Relaxed structures: SnSi7Ge8

One point defect at a time was put into SnSi7Ge8: Si vacancy (site 1 of 7); Si vacancy (site 5 of 7); Si vacancy (site 6 of 7). The perfect cell has 32 atoms. Its lattice was held, and the atoms relaxed.

A neutral Si vacancy (site 1 of 7) in SnSi7Ge8 (P1), 32-atom cell, relaxed in PBE:
31
Lattice="6.6462 2.0043 0.0015 -0.0001 8.0175 -0.0002 -2.4137 4.0085 13.6921" pbc="T T T"
Si 0.056 4.029 0.038
Ge 1.925 7.998 0.487
Ge 2.389 4.001 0.631
Si 2.973 1.912 1.709
Si 2.974 6.077 1.741
Ge 5.413 6.037 2.132
Ge 5.447 9.992 2.052
Si 6.011 3.991 3.366
Si 6.044 8.033 3.398
Ge 1.784 1.996 3.842
Ge 1.798 6.012 3.859
Si 2.405 3.998 5.09
Si 2.395 8.02 5.108
Ge 4.812 3.993 5.531
Ge 4.804 8.032 5.542
Si 5.422 6.01 6.81
Si 5.417 10.023 6.832
Ge 1.193 4.006 7.196
Ge 1.189 8.018 7.215
Si 1.83 6.008 8.444
Si 1.814 10.026 8.462
Ge 4.218 6.01 8.964
Ge 4.203 10.031 8.988
Si 4.818 8.01 10.276
Si 4.803 12.039 10.303
Ge 0.564 5.978 10.485
Ge 0.568 10.042 10.52
Sn 1.351 7.989 12.054
Sn 1.299 12.043 12.156
Ge 3.974 7.887 12.603
Ge 3.979 12.235 12.664

A neutral Si vacancy (site 5 of 7) in SnSi7Ge8 (P1), 32-atom cell, relaxed in PBE:
31
Lattice="6.6462 2.0043 0.0015 -0.0001 8.0175 -0.0002 -2.4137 4.0085 13.6921" pbc="T T T"
Si 0.046 8.004 0.136
Si 0.025 4.026 0.152
Ge 2.391 4.02 0.675
Ge 2.396 8.005 0.672
Si 3.069 2.001 1.86
Si 3.042 6.017 1.915
Ge 5.481 9.971 2.303
Ge 5.495 6.147 2.368
Si -0.592 2.02 3.447
Ge 1.802 1.992 3.921
Ge 1.577 5.998 3.858
Si 2.391 4.036 5.095
Si 2.403 7.957 5.067
Ge 4.891 7.996 5.301
Ge 4.811 4.014 5.552
Si 5.418 6.053 6.75
Si 5.414 9.974 6.735
Ge 1.175 4.004 7.182
Ge 1.182 8.014 7.17
Si 1.8 6.013 8.421
Si 1.806 10.015 8.418
Ge 4.186 6.034 8.903
Ge 4.195 10 8.894
Si 4.789 8.018 10.209
Si 4.803 12.025 10.175
Ge 0.528 6.012 10.456
Ge 0.539 10.018 10.454
Sn 1.233 8.013 12.042
Sn 1.242 12.027 12.037
Ge 3.839 8.022 12.493
Ge 3.854 12.024 12.458

A neutral Si vacancy (site 6 of 7) in SnSi7Ge8 (P1), 32-atom cell, relaxed in PBE:
31
Lattice="6.6462 2.0043 0.0015 -0.0001 8.0175 -0.0002 -2.4137 4.0085 13.6921" pbc="T T T"
Si 0.136 4.05 0.106
Si 0.128 8.007 0.108
Ge 2.458 7.844 0.875
Ge 2.455 4.331 1.026
Si 3.004 2.041 1.773
Ge 5.308 5.991 2.066
Ge 5.412 10.017 2.158
Si 6.029 4.023 3.39
Si 5.998 7.968 3.351
Ge 1.824 5.928 3.566
Ge 1.804 1.984 3.877
Si 2.397 7.922 4.992
Si 2.398 4.026 5.054
Ge 4.803 4.001 5.512
Ge 4.8 7.989 5.5
Si 5.402 6.003 6.801
Si 5.399 10 6.779
Ge 1.178 7.962 7.132
Ge 1.171 4.032 7.183
Si 1.805 9.998 8.386
Si 1.787 6.016 8.479
Ge 4.186 6.014 8.939
Ge 4.186 10.017 8.922
Si 4.798 8.022 10.223
Si 4.807 12.024 10.205
Ge 0.555 10.021 10.466
Ge 0.539 6.067 10.568
Sn 1.194 12.013 12.135
Sn 1.213 8.1 12.219
Ge 3.887 8.034 12.498
Ge 3.834 12.035 12.456
